PtCu2Al (P-3m1)

PtCu2Al was derived from AgCu2Al (P-3m1; itself made from Cu by substitution) by replacing Ag by Pt.

The DFT code relaxed the cell in PBEsol, with the DFT code's soft PAW datasets, plane waves to 420 eV, Gaussian smearing of 0.1 eV. A copy was also relaxed with the machine-learned potential PET-MAD-S 1.6.

Computing times, on virtual CPUs of a shared Intel Xeon (Granite Rapids) server
Method | k-points | One run
PBEsol | 15×15×5 | 24 s on 1 CPU
r2SCAN | 15×15×5 | 43 s on 1 CPU
PET-MAD-S 1.6 | n/a | under 1 s on 1 CPU
One run is the wall time to compute the 4-atom cell from scratch, at fixed geometry with those k-points, plus any analysis of its bands, orbitals and charges, which differs between methods.

The plasma energy is the unscreened one, from the bands' slopes on the Fermi surface, which was sampled on a fine grid of its own, and not on the k-mesh. It is not the plasmon's energy, which is shifted by transitions between bands. Among metals that have been measured, Drude fits to optical data mostly come within 10% of such values for simple and noble metals. They are up to about 40% lower for transition metals and their compounds, and lower still for strongly correlated ones. The mean over directions is a root mean square, and can be far from the value in any one direction: here the values in the basal plane and along c differ by a factor of up to 1.7. Spin-orbit coupling can matter with Pt: in tests on metals with 5d elements, it lowered the plasma energy by 5% typically and 17% at most. The resistivity is only the part that phonons cause in a perfect, ordered crystal, by the Boltzmann equation with harmonic phonons and no thermal expansion. In tests, half of 39 compounds measured 1.2 to 2 times PBEsol's, in part from their defects. A third measured more, carbides often several times as much, and a few somewhat less. Spin-orbit coupling is left out, and can matter with Pt: in tests with Ta, W, Re, Ir and Pt, leaving it out put the resistivity 4 to 36% low. The mean over directions is the inverse of the mean conductivity, and is near a polycrystal's value.

data_PtCu2Al
_symmetry_space_group_name_H-M 'P-3m1'
_symmetry_Int_Tables_number 164
_cell_length_a 2.721
_cell_length_b 2.721
_cell_length_c 8.271
_cell_angle_alpha 90
_cell_angle_beta 90
_cell_angle_gamma 120
loop_
_atom_site_label
_atom_site_fract_x
_atom_site_fract_y
_atom_site_fract_z
Al1 0 0 0
Cu1 0.3333 0.6667 0.2409
Pt1 0 0 0.5

At 0 K, PBEsol finds no imaginary vibration in a supercell of 128 atoms.

Property | PBEsol | PET-MAD-S 1.6
Formation energy (eV/atom) | −0.150 | −0.147
Volume per atom (Å³) | 13.26 | 13.47
Resistivity from phonons at 300 K (mean over directions), in μΩ cm | 6.26 | n/a
Drude plasma energy (mean over directions), in eV | 6.47 | n/a

It has no band gap in PBEsol.